Relaxed structures: Cd6S5Se

One point defect at a time was put into Cd6S5Se: S vacancy (site 1 of 3); S vacancy (site 2 of 3); Cd vacancy (site 2 of 3). The perfect cell has 36 atoms. Its lattice was held, and the atoms relaxed.

Cd6S5Se (C2), relaxed in r2SCAN:
{"group": "C2", "cell": {"a": 13.236, "b": 5.918, "c": 8.373, "beta": 108.43}, "sites": [["Cd", "4c", 0.001, 0.9926, 0.7568], ["Cd", "4c", 0.1667, 0.4976, 0.083], ["Cd", "4c", 0.1717, 0.51, 0.586], ["S", "2a", 0, 0.2503, 0], ["S", "4c", 0.1666, 0.7498, 0.3306], ["S", "4c", 0.1681, 0.7493, 0.8367], ["Se", "2b", 0, 0.2515, 0.5]]}

Cd6S5Se (started in C2), relaxed in PBEsol (doubtful: it relaxed to a cell whose proportions differ from the given one's by over 8%):
36
Lattice="3.9352 -2.9313 7.8744 -2.6239 5.8642 7.8751 -6.5589 -8.7953 -0.0004" pbc="T T T"
Cd -4.531 -5.804 0.677
Cd -0.662 -0.044 2.024
S -5.238 -4.402 2.651
Cd -3.281 -2.946 3.283
S -1.312 -4.395 3.937
S -1.312 1.469 3.937
Cd -5.902 -5.878 4.591
Cd 0.657 -2.946 4.591
S -3.944 -7.334 5.223
S -3.944 -1.47 5.223
Cd -1.962 -5.908 5.85
Cd -1.962 -0.044 5.851
S -6.553 -4.399 6.54
S 0.006 -1.467 6.54
Cd -4.652 -8.735 7.197
Cd -4.652 -2.872 7.197
Se -2.624 -10.252 7.874
Se -2.624 -4.388 7.874
Se -2.624 1.475 7.875
Cd -0.596 -2.872 8.552
Cd -0.596 2.992 8.553
S -5.253 -7.33 9.209
S 1.306 -4.399 9.209
S -5.253 -1.467 9.209
Cd -3.286 -5.907 9.898
Cd -3.286 -0.044 9.898
S -1.303 -1.47 10.526
S -1.303 4.394 10.526
Cd -5.905 -2.946 11.158
Cd 0.654 -0.014 11.158
S -3.936 -4.394 11.812
Cd -1.967 -2.945 12.466
S -0.009 1.462 13.098
Cd -4.585 -5.907 13.725
S -2.618 -1.467 14.415
Cd -0.717 0.061 15.072

A neutral S vacancy (site 1 of 3) in Cd6S5Se (C2), 36-atom cell, relaxed in r2SCAN:
35
Lattice="3.9709 -2.9589 7.9439 -2.6471 5.9178 7.9439 -6.618 -8.8767 -0.0001" pbc="T T T"
Cd -4.633 -5.919 0.796
Cd -0.578 -0.028 1.944
S -5.44 -4.359 2.669
Cd -3.378 -3.003 3.275
S -1.308 1.463 3.903
S -1.4 -4.456 4.04
Cd -5.893 -5.974 4.605
Cd 0.643 -3.005 4.595
S -3.923 -7.532 5.185
S -3.975 -1.523 5.311
Cd -1.914 -0.062 5.87
Cd -2.081 -5.978 6.009
S -6.698 -4.376 6.459
S 0.033 -1.512 6.609
Cd -4.626 -8.828 7.276
Cd -4.771 -2.934 7.323
Se -2.561 -10.43 7.735
Se -2.682 1.438 7.929
Se -2.764 -4.491 8.124
Cd -0.643 3.043 8.51
Cd -0.658 -2.957 8.601
S -5.302 -7.341 9.24
S 1.328 -4.414 9.309
S -5.348 -1.593 9.428
Cd -3.41 -0.047 10.017
Cd -3.613 -5.702 10.428
S -1.34 -1.469 10.6
S -1.272 4.397 10.59
Cd 0.683 0.022 11.184
Cd -5.662 -3.386 11.37
Cd -1.601 -2.65 12.77
S 0.022 1.496 13.166
Cd -4.551 -5.715 13.294
S -2.66 -1.441 14.66
Cd -0.672 0.14 15.208

A neutral S vacancy (site 1 of 3) in Cd6S5Se (C2), 36-atom cell, relaxed in PBEsol (doubtful: it relaxed to a cell whose proportions differ from the given one's by over 8%):
35
Lattice="3.9352 -2.9313 7.8744 -2.6239 5.8642 7.8751 -6.5589 -8.7953 -0.0004" pbc="T T T"
Cd -4.589 -5.865 0.791
Cd -0.575 -0.029 1.928
S -5.395 -4.315 2.646
Cd -3.348 -2.974 3.246
S -1.294 1.454 3.867
S -1.389 -4.414 4.007
Cd -5.836 -5.919 4.564
Cd 0.636 -2.975 4.555
S -3.885 -7.466 5.136
S -3.936 -1.511 5.266
Cd -1.9 -0.058 5.815
Cd -2.061 -5.926 5.956
S -6.639 -4.33 6.399
S 0.033 -1.495 6.551
Cd -4.586 -8.744 7.212
Cd -4.727 -2.902 7.26
Se -2.537 -10.335 7.664
Se -2.656 1.427 7.862
Se -2.741 -4.452 8.057
Cd -0.637 3.021 8.436
Cd -0.651 -2.928 8.526
S -5.257 -7.271 9.16
S 1.316 -4.375 9.225
S -5.302 -1.582 9.351
Cd -3.381 -0.046 9.933
Cd -3.586 -5.652 10.338
S -1.328 -1.453 10.504
S -1.26 4.359 10.499
Cd 0.674 0.022 11.089
Cd -5.604 -3.367 11.275
Cd -1.595 -2.63 12.654
S 0.023 1.487 13.051
Cd -4.512 -5.663 13.177
S -2.638 -1.428 14.536
Cd -0.668 0.136 15.072

A neutral S vacancy (site 2 of 3) in Cd6S5Se (C2), 36-atom cell, relaxed in r2SCAN:
35
Lattice="3.9709 -2.9589 7.9439 -2.6471 5.9178 7.9439 -6.618 -8.8767 -0.0001" pbc="T T T"
Cd -0.646 0.01 1.983
S -5.25 -4.407 2.624
Cd -3.214 -3.041 3.365
S -1.256 1.513 3.979
S -1.282 -4.556 4.124
Cd -5.812 -5.921 4.613
Cd 0.669 -2.978 4.635
S -3.786 -7.327 5.343
S -3.946 -1.499 5.303
Cd -1.967 0.038 5.944
Cd -1.539 -6.186 6.203
S -6.629 -4.458 6.577
S 0.011 -1.447 6.608
Cd -4.65 -8.809 7.246
Cd -4.727 -2.916 7.31
Se -2.51 -10.208 7.944
Se -2.845 1.551 7.927
Se -2.638 -4.434 7.963
Cd -0.488 -8.366 8.267
Cd -0.574 -2.9 8.63
Cd -0.705 3.008 8.605
S -5.405 -1.339 9.2
S -5.382 -7.417 9.295
S 1.335 -4.458 9.314
Cd -3.366 -6.005 9.969
Cd -3.365 -0.024 9.991
S -1.322 -1.456 10.633
S -1.313 4.459 10.627
Cd -6.005 -2.834 11.21
Cd 0.685 0.014 11.35
S -4.091 -4.47 11.915
Cd -1.903 -3.328 12.168
S -0.119 1.371 13.36
Cd -4.722 -6.014 13.929
Cd -1.251 -0.2 15.195

A neutral S vacancy (site 2 of 3) in Cd6S5Se (C2), 36-atom cell, relaxed in PBEsol (doubtful: it relaxed to a cell whose proportions differ from the given one's by over 8%):
35
Lattice="3.9352 -2.9313 7.8744 -2.6239 5.8642 7.8751 -6.5589 -8.7953 -0.0004" pbc="T T T"
Cd -0.639 0.008 1.967
S -5.202 -4.371 2.597
Cd -3.19 -3.012 3.336
S -1.244 1.499 3.944
S -1.273 -4.516 4.089
Cd -5.759 -5.869 4.572
Cd 0.661 -2.952 4.595
S -3.748 -7.259 5.298
S -3.908 -1.485 5.258
Cd -1.948 0.037 5.893
Cd -1.521 -6.132 6.149
S -6.569 -4.418 6.518
S 0.01 -1.437 6.553
Cd -4.609 -8.73 7.182
Cd -4.688 -2.886 7.245
Se -2.481 -10.112 7.875
Se -2.614 -4.395 7.889
Se -2.825 1.542 7.856
Cd -0.481 -8.281 8.19
Cd -0.696 2.981 8.531
Cd -0.57 -2.875 8.561
S -5.363 -1.322 9.118
S -5.331 -7.348 9.214
S 1.325 -4.42 9.232
Cd -3.333 -5.945 9.885
Cd -3.337 -0.024 9.904
S -1.312 -1.438 10.538
S -1.301 4.416 10.536
Cd -5.952 -2.807 11.112
Cd 0.678 0.014 11.249
S -4.059 -4.429 11.811
Cd -1.89 -3.29 12.07
S -0.12 1.355 13.245
Cd -4.68 -5.96 13.805
Cd -1.246 -0.194 15.063

A neutral Cd vacancy (site 2 of 3) in Cd6S5Se (C2), 36-atom cell, relaxed in r2SCAN:
35
Lattice="3.9709 -2.9589 7.9439 -2.6471 5.9178 7.9439 -6.618 -8.8767 -0.0001" pbc="T T T"
Cd -4.539 -5.819 0.626
Cd -0.671 -0.045 2.043
S -5.284 -4.436 2.653
Cd -3.338 -2.917 3.362
S -1.339 -4.435 3.958
S -1.328 1.48 3.981
Cd -5.958 -5.919 4.618
Cd 0.654 -2.993 4.647
S -4.057 -1.416 5.23
S -3.979 -7.395 5.26
Cd -1.929 -5.998 5.896
Cd -2.042 -0.094 5.884
S -6.614 -4.436 6.603
S -0.003 -1.483 6.615
Cd -4.684 -2.831 7.186
Cd -4.689 -8.811 7.254
Se -2.638 -10.349 7.941
Se -2.653 -4.427 7.927
Se -2.639 1.475 7.957
Cd -0.593 3.014 8.636
Cd -0.627 -2.865 8.697
S -5.285 -7.399 9.306
S 1.314 -4.444 9.277
S -5.303 -1.488 9.285
Cd -3.318 -5.904 10.034
Cd -3.263 -0.113 10.012
S -1.311 4.434 10.632
S -1.337 -1.55 10.708
Cd 0.602 -0.063 11.241
Cd -5.889 -3.019 11.271
S -3.906 -4.395 11.939
S 0.001 1.466 13.221
Cd -4.606 -5.924 13.784
S -2.628 -1.499 14.496
Cd -0.756 0.012 15.194

A neutral Cd vacancy (site 2 of 3) in Cd6S5Se (C2), 36-atom cell, relaxed in PBEsol (doubtful: it relaxed to a cell whose proportions differ from the given one's by over 8%):
35
Lattice="3.9352 -2.9313 7.8744 -2.6239 5.8642 7.8751 -6.5589 -8.7953 -0.0004" pbc="T T T"
Cd -4.493 -5.757 0.617
Cd -0.666 -0.047 2.026
S -5.237 -4.392 2.629
Cd -3.308 -2.886 3.345
S -1.329 -4.397 3.925
S -1.319 1.466 3.949
Cd -5.904 -5.864 4.576
Cd 0.646 -2.967 4.608
S -3.94 -7.329 5.212
S -4.056 -1.377 5.17
Cd -2.033 -0.105 5.828
Cd -1.906 -5.946 5.853
S -6.553 -4.389 6.542
S -0.008 -1.47 6.561
Cd -4.631 -2.797 7.117
Cd -4.648 -8.731 7.188
Se -2.61 -10.254 7.87
Se -2.63 -4.385 7.862
Se -2.616 1.459 7.887
Cd -0.623 -2.832 8.629
Cd -0.588 2.99 8.555
S -5.24 -7.333 9.225
S 1.299 -4.406 9.198
S -5.255 -1.472 9.203
Cd -3.227 -0.117 9.927
Cd -3.296 -5.848 9.953
S -1.298 4.393 10.54
S -1.334 -1.557 10.642
Cd 0.589 -0.067 11.138
Cd -5.831 -2.996 11.171
S -3.845 -4.332 11.841
S 0.003 1.452 13.106
Cd -4.565 -5.865 13.651
S -2.594 -1.501 14.348
Cd -0.755 0.012 15.062
